Relaxed structures: CoTi

Films of CoTi with (110) faces were cut to different thicknesses. Each has the bulk's composition, and bare surfaces. The in-plane lattice was held at the bulk's, and all atoms relaxed.

The (110) surface of CoTi (Pm-3m), 12.7 Å film, spin-polarized, relaxed in PBE:
12
Lattice="2.9846 0 0 0 4.2209 0 0 0 23.5523" pbc="T T F"
Ti 0 2.11 6.452
Co 1.492 0 6.742
Ti 0 0 8.596
Co 1.492 2.11 8.58
Co 1.492 0 10.734
Ti 0 2.11 10.717
Ti 0 0 12.835
Co 1.492 2.11 12.818
Co 1.492 0 14.973
Ti 0 2.11 14.956
Co 1.492 2.11 16.81
Ti 0 0 17.1

The (110) surface of CoTi (Pm-3m), 16.9 Å film, spin-polarized, relaxed in PBE:
16
Lattice="2.9846 0 0 0 4.2209 0 0 0 27.7732" pbc="T T F"
Ti 0 2.11 6.458
Co 1.492 0 6.753
Ti 0 0 8.602
Co 1.492 2.11 8.591
Co 1.492 0 10.737
Ti 0 2.11 10.725
Ti 0 0 12.836
Co 1.492 2.11 12.828
Co 1.492 0 14.945
Ti 0 2.11 14.937
Ti 0 0 17.048
Co 1.492 2.11 17.036
Co 1.492 0 19.182
Ti 0 2.11 19.171
Co 1.492 2.11 21.02
Ti 0 0 21.316
